Relaxed structures: Rb2MgHF3

Films of Rb2MgHF3 with (100) faces were cut to different thicknesses. Each has the bulk's composition, and bare surfaces. Indices refer to the conventional cell of the ordered crystal (Immm). On the tetragonal axes of the simpler crystal in which H and F aren't told apart, (100) is of the type {100}. The in-plane lattice was held at the bulk's, and all atoms relaxed.

Rb2MgHF3 (Immm), relaxed in PBEsol:
{"group": "Immm", "cell": {"a": 4.04, "b": 4.071, "c": 13.766}, "sites": [["F", "2d", 0, 0.5, 0], ["F", "4i", 0, 0, 0.1456], ["H", "2b", 0, 0.5, 0.5], ["Mg", "2a", 0, 0, 0], ["Rb", "4i", 0, 0, 0.3518]]}

Rb2MgHF3 (Immm), relaxed in r2SCAN:
{"group": "Immm", "cell": {"a": 4.046, "b": 4.07, "c": 13.834}, "sites": [["F", "2d", 0, 0.5, 0], ["F", "4i", 0, 0, 0.1444], ["H", "2b", 0, 0.5, 0.5], ["Mg", "2a", 0, 0, 0], ["Rb", "4i", 0, 0, 0.3508]]}

Rb2MgHF3 (Immm), relaxed in r2SCAN+rVV10:
{"group": "Immm", "cell": {"a": 4.011, "b": 4.048, "c": 13.744}, "sites": [["F", "2d", 0, 0.5, 0], ["F", "4i", 0, 0, 0.1452], ["H", "2b", 0, 0.5, 0.5], ["Mg", "2a", 0, 0, 0], ["Rb", "4i", 0, 0, 0.3501]]}

The (100) surface of Rb2MgHF3 (Immm), 4.0 Å film, relaxed in HSE06:
14
Lattice="13.9108 0 0 0 4.0898 0 0 0 15.0198" pbc="T T F"
H 0 0 5.823
Rb 2.281 2.045 6.246
Rb 11.63 2.045 6.246
F 5.025 2.045 6.989
F 8.886 2.045 6.989
F 6.955 0 7.109
Mg 6.955 2.045 7.271
Mg 0 0 7.749
F 0 2.045 7.911
F 1.93 0 8.031
F 11.98 0 8.031
Rb 4.675 0 8.774
Rb 9.236 0 8.774
H 6.955 2.045 9.197

The (100) surface of Rb2MgHF3 (Immm), 4.0 Å film, relaxed in PBEsol:
14
Lattice="13.7659 0 0 0 4.0707 0 0 0 15.0198" pbc="T T F"
H 0 0 5.849
Rb 2.245 2.035 6.274
Rb 11.521 2.035 6.274
F 4.943 2.035 6.986
F 8.823 2.035 6.986
F 6.883 0 7.075
Mg 6.883 2.035 7.249
Mg 0 0 7.771
F 0 2.035 7.944
F 1.94 0 8.034
F 11.826 0 8.034
Rb 4.638 0 8.746
Rb 9.128 0 8.746
H 6.883 2.035 9.171

The (100) surface of Rb2MgHF3 (Immm), 4.0 Å film, relaxed in r2SCAN:
14
Lattice="13.8323 0 0 0 4.0697 0 0 0 15.0198" pbc="T T F"
H 0 0 5.822
Rb 2.283 2.035 6.244
Rb 11.55 2.035 6.244
F 4.987 2.035 6.994
F 8.846 2.035 6.994
F 6.916 0 7.116
Mg 6.916 2.035 7.279
Mg 0 0 7.741
F 0 2.035 7.904
F 1.93 0 8.026
F 11.903 0 8.026
Rb 4.633 0 8.776
Rb 9.199 0 8.776
H 6.916 2.035 9.198

The (100) surface of Rb2MgHF3 (Immm), 4.0 Å film, relaxed in r2SCAN+rVV10:
14
Lattice="13.7405 0 0 0 4.0477 0 0 0 15.0198" pbc="T T F"
H 0 0 5.83
Rb 2.269 2.024 6.242
Rb 11.472 2.024 6.242
F 4.943 2.024 6.988
F 8.797 2.024 6.988
F 6.87 0 7.104
Mg 6.87 2.024 7.269
Mg 0 0 7.751
F 0 2.024 7.916
F 1.927 0 8.032
F 11.813 0 8.032
Rb 4.601 0 8.777
Rb 9.139 0 8.777
H 6.87 2.024 9.19

The (100) surface of Rb2MgHF3 (Immm), 6.1 Å film, relaxed in HSE06:
21
Lattice="13.9108 0 0 0 4.0898 0 0 0 17.0396" pbc="T T F"
H 0 0 6.471
F 6.955 0 6.467
Rb 2.179 2.045 6.507
F 4.998 2.045 6.53
F 8.913 2.045 6.53
Rb 11.732 2.045 6.507
Mg 6.955 2.045 6.622
Mg 0 0 8.52
F 2.028 0 8.52
Rb 4.938 0 8.52
Rb 8.973 0 8.52
F 11.883 0 8.52
F 0 2.045 8.52
H 6.955 2.045 8.52
Mg 6.955 2.045 10.418
Rb 2.179 2.045 10.532
F 4.998 2.045 10.509
F 8.913 2.045 10.509
Rb 11.732 2.045 10.532
H 0 0 10.568
F 6.955 0 10.573

The (100) surface of Rb2MgHF3 (Immm), 6.1 Å film, relaxed in PBEsol:
21
Lattice="13.7659 0 0 0 4.0707 0 0 0 17.0396" pbc="T T F"
H 0 0 6.49
F 6.883 0 6.466
Rb 2.156 2.035 6.545
Rb 11.61 2.035 6.545
F 4.918 2.035 6.559
Mg 6.883 2.035 6.627
F 8.848 2.035 6.559
Mg 0 0 8.52
F 2.034 0 8.52
Rb 4.894 0 8.52
Rb 8.872 0 8.52
F 11.732 0 8.52
F 0 2.035 8.52
H 6.883 2.035 8.52
Mg 6.883 2.035 10.413
H 0 0 10.549
Rb 2.156 2.035 10.495
F 4.918 2.035 10.481
F 8.848 2.035 10.481
Rb 11.61 2.035 10.495
F 6.883 0 10.573

The (100) surface of Rb2MgHF3 (Immm), 6.1 Å film, relaxed in r2SCAN:
21
Lattice="13.8323 0 0 0 4.0697 0 0 0 17.0396" pbc="T T F"
H 0 0 6.487
F 6.916 0 6.482
Rb 2.177 2.035 6.531
F 4.96 2.035 6.545
F 8.872 2.035 6.545
Rb 11.656 2.035 6.531
Mg 6.916 2.035 6.634
Mg 0 0 8.52
F 2.025 0 8.52
Rb 4.896 0 8.52
Rb 8.937 0 8.52
F 11.807 0 8.52
F 0 2.035 8.52
H 6.916 2.035 8.52
Mg 6.916 2.035 10.405
Rb 2.177 2.035 10.509
F 4.96 2.035 10.494
F 8.872 2.035 10.494
Rb 11.656 2.035 10.509
H 0 0 10.553
F 6.916 0 10.557

The (100) surface of Rb2MgHF3 (Immm), 6.1 Å film, relaxed in r2SCAN+rVV10:
21
Lattice="13.7405 0 0 0 4.0477 0 0 0 17.0396" pbc="T T F"
H 0 0 6.488
F 6.87 0 6.483
Rb 2.163 2.024 6.539
Rb 11.578 2.024 6.539
F 4.917 2.024 6.552
Mg 6.87 2.024 6.636
F 8.824 2.024 6.552
Mg 0 0 8.52
F 2.019 0 8.52
Rb 4.857 0 8.52
Rb 8.883 0 8.52
F 11.722 0 8.52
F 0 2.024 8.52
H 6.87 2.024 8.52
Mg 6.87 2.024 10.403
Rb 2.163 2.024 10.501
F 4.917 2.024 10.488
F 8.824 2.024 10.488
Rb 11.578 2.024 10.501
H 0 0 10.551
F 6.87 0 10.557

The (100) surface of Rb2MgHF3 (Immm), 8.1 Å film, relaxed in HSE06:
28
Lattice="13.9108 0 0 0 4.0898 0 0 0 19.0594" pbc="T T F"
H 0 0 6.215
Rb 2.2 2.045 6.359
Rb 11.71 2.045 6.359
F 6.955 0 6.726
F 5.02 2.045 6.704
F 8.891 2.045 6.704
Mg 6.955 2.045 6.867
Mg 0 0 8.238
F 2.02 0 8.271
F 11.89 0 8.271
F 0 2.045 8.265
Rb 4.892 0 8.634
Rb 9.019 0 8.634
H 6.955 2.045 8.807
H 0 0 10.252
Rb 2.064 2.045 10.426
Rb 11.847 2.045 10.426
F 6.955 0 10.794
F 4.935 2.045 10.789
Mg 6.955 2.045 10.821
F 8.976 2.045 10.789
Mg 0 0 12.193
F 0 2.045 12.333
F 1.935 0 12.355
F 11.976 0 12.355
Rb 4.755 0 12.7
Rb 9.156 0 12.7
H 6.955 2.045 12.845

The (100) surface of Rb2MgHF3 (Immm), 8.1 Å film, relaxed in PBEsol:
28
Lattice="13.7659 0 0 0 4.0707 0 0 0 19.0594" pbc="T T F"
H 0 0 6.246
Rb 2.177 2.035 6.41
Rb 11.589 2.035 6.41
F 6.883 0 6.735
F 4.939 2.035 6.744
F 8.827 2.035 6.744
Mg 6.883 2.035 6.883
Mg 0 0 8.253
F 2.026 0 8.288
F 11.74 0 8.288
F 0 2.035 8.284
Rb 4.844 0 8.645
Rb 8.922 0 8.645
H 6.883 2.035 8.815
H 0 0 10.245
Rb 2.039 2.035 10.414
Rb 11.726 2.035 10.414
F 6.883 0 10.776
F 4.857 2.035 10.771
Mg 6.883 2.035 10.806
F 8.908 2.035 10.771
Mg 0 0 12.176
F 1.944 0 12.315
F 11.822 0 12.315
F 0 2.035 12.325
Rb 4.706 0 12.649
Rb 9.06 0 12.649
H 6.883 2.035 12.814

The (100) surface of Rb2MgHF3 (Immm), 8.1 Å film, relaxed in r2SCAN:
28
Lattice="13.8323 0 0 0 4.0697 0 0 0 19.0594" pbc="T T F"
H 0 0 6.239
Rb 2.203 2.035 6.387
Rb 11.63 2.035 6.387
F 4.98 2.035 6.735
F 8.852 2.035 6.735
F 6.916 0 6.751
Mg 6.916 2.035 6.894
Mg 0 0 8.249
F 2.018 0 8.286
F 11.815 0 8.286
F 0 2.035 8.277
Rb 4.852 0 8.658
Rb 8.981 0 8.658
H 6.916 2.035 8.819
H 0 0 10.24
Rb 2.065 2.035 10.401
Rb 11.768 2.035 10.401
F 6.916 0 10.782
F 4.898 2.035 10.773
Mg 6.916 2.035 10.81
F 8.934 2.035 10.773
Mg 0 0 12.165
F 1.936 0 12.324
F 11.896 0 12.324
F 0 2.035 12.308
Rb 4.713 0 12.672
Rb 9.119 0 12.672
H 6.916 2.035 12.821

The (100) surface of Rb2MgHF3 (Immm), 8.1 Å film, relaxed in r2SCAN+rVV10:
28
Lattice="13.7405 0 0 0 4.0477 0 0 0 19.0594" pbc="T T F"
H 0 0 6.245
Rb 2.192 2.024 6.397
Rb 11.549 2.024 6.397
F 6.87 0 6.761
F 4.935 2.024 6.753
F 8.805 2.024 6.753
Mg 6.87 2.024 6.906
Mg 0 0 8.253
F 2.013 0 8.292
F 11.727 0 8.292
F 0 2.024 8.282
Rb 4.813 0 8.674
Rb 8.927 0 8.674
H 6.87 2.024 8.825
H 0 0 10.235
Rb 2.057 2.024 10.386
Rb 11.683 2.024 10.386
F 6.87 0 10.778
F 4.857 2.024 10.767
Mg 6.87 2.024 10.806
F 8.883 2.024 10.767
Mg 0 0 12.153
F 1.935 0 12.306
F 11.805 0 12.306
F 0 2.024 12.298
Rb 4.679 0 12.662
Rb 9.062 0 12.662
H 6.87 2.024 12.815

The (100) surface of Rb2MgHF3 (Immm), 10.1 Å film, relaxed in HSE06:
35
Lattice="13.9108 0 0 0 4.0898 0 0 0 21.0792" pbc="T T F"
H 0 0 6.378
F 6.955 0 6.507
Rb 2.174 2.045 6.456
F 5.005 2.045 6.533
F 8.906 2.045 6.533
Rb 11.736 2.045 6.456
Mg 6.955 2.045 6.66
Mg 0 0 8.415
F 2.003 0 8.423
F 11.908 0 8.423
Rb 4.905 0 8.477
Rb 9.005 0 8.477
F 0 2.045 8.452
H 6.955 2.045 8.578
H 0 0 10.54
F 6.955 0 10.54
Rb 2.056 2.045 10.54
F 4.937 2.045 10.54
Mg 6.955 2.045 10.54
F 8.974 2.045 10.54
Rb 11.855 2.045 10.54
H 6.955 2.045 12.501
Rb 4.905 0 12.602
Rb 9.005 0 12.602
F 0 2.045 12.627
Mg 0 0 12.664
F 2.003 0 12.656
F 11.908 0 12.656
Mg 6.955 2.045 14.419
F 5.005 2.045 14.546
F 8.906 2.045 14.546
F 6.955 0 14.573
Rb 2.174 2.045 14.623
Rb 11.736 2.045 14.623
H 0 0 14.701

The (100) surface of Rb2MgHF3 (Immm), 10.1 Å film, relaxed in PBEsol:
35
Lattice="13.7659 0 0 0 4.0707 0 0 0 21.0792" pbc="T T F"
H 0 0 6.431
F 6.883 0 6.524
Rb 2.148 2.035 6.527
Rb 11.618 2.035 6.527
F 4.924 2.035 6.584
F 8.842 2.035 6.584
Mg 6.883 2.035 6.684
Mg 0 0 8.455
F 2.01 0 8.459
Rb 4.86 0 8.499
Rb 8.906 0 8.499
F 11.756 0 8.459
F 0 2.035 8.49
H 6.883 2.035 8.594
H 0 0 10.54
F 6.883 0 10.54
Rb 2.043 2.035 10.54
F 4.862 2.035 10.54
Mg 6.883 2.035 10.54
F 8.904 2.035 10.54
Rb 11.722 2.035 10.54
H 6.883 2.035 12.485
Mg 0 0 12.624
F 2.01 0 12.62
Rb 4.86 0 12.58
Rb 8.906 0 12.58
F 11.756 0 12.62
F 0 2.035 12.589
Mg 6.883 2.035 14.395
F 4.924 2.035 14.495
F 8.842 2.035 14.495
H 0 0 14.648
F 6.883 0 14.555
Rb 2.148 2.035 14.552
Rb 11.618 2.035 14.552

The (100) surface of Rb2MgHF3 (Immm), 10.1 Å film, relaxed in r2SCAN:
35
Lattice="13.8323 0 0 0 4.0697 0 0 0 21.0792" pbc="T T F"
H 0 0 6.426
F 6.916 0 6.541
Rb 2.173 2.035 6.508
Rb 11.659 2.035 6.508
F 4.966 2.035 6.569
F 8.866 2.035 6.569
Mg 6.916 2.035 6.693
Mg 0 0 8.449
F 2.003 0 8.457
Rb 4.864 0 8.501
Rb 8.969 0 8.501
F 11.829 0 8.457
F 0 2.035 8.482
H 6.916 2.035 8.597
H 0 0 10.54
F 6.916 0 10.54
Rb 2.061 2.035 10.54
F 4.9 2.035 10.54
Mg 6.916 2.035 10.54
F 8.932 2.035 10.54
Rb 11.772 2.035 10.54
H 6.916 2.035 12.482
Mg 0 0 12.63
F 2.003 0 12.622
Rb 4.864 0 12.578
Rb 8.969 0 12.578
F 11.829 0 12.622
F 0 2.035 12.597
Mg 6.916 2.035 14.387
F 6.916 0 14.538
F 4.966 2.035 14.51
F 8.866 2.035 14.51
Rb 2.173 2.035 14.571
Rb 11.659 2.035 14.571
H 0 0 14.654

The (100) surface of Rb2MgHF3 (Immm), 10.1 Å film, relaxed in r2SCAN+rVV10:
35
Lattice="13.7405 0 0 0 4.0477 0 0 0 21.0792" pbc="T T F"
H 0 0 6.446
Rb 2.159 2.024 6.533
Rb 11.581 2.024 6.533
F 6.87 0 6.553
F 4.922 2.024 6.588
F 8.818 2.024 6.588
Mg 6.87 2.024 6.705
Mg 0 0 8.469
F 1.999 0 8.477
Rb 4.826 0 8.516
Rb 8.915 0 8.516
F 11.741 0 8.477
F 0 2.024 8.499
H 6.87 2.024 8.605
H 0 0 10.54
F 6.87 0 10.54
Rb 2.056 2.024 10.54
F 4.859 2.024 10.54
Mg 6.87 2.024 10.54
F 8.882 2.024 10.54
Rb 11.685 2.024 10.54
H 6.87 2.024 12.474
Mg 0 0 12.61
F 1.999 0 12.602
Rb 4.826 0 12.563
Rb 8.915 0 12.563
F 11.741 0 12.602
F 0 2.024 12.58
Mg 6.87 2.024 14.374
F 6.87 0 14.527
Rb 2.159 2.024 14.546
F 4.922 2.024 14.491
F 8.818 2.024 14.491
Rb 11.581 2.024 14.546
H 0 0 14.633
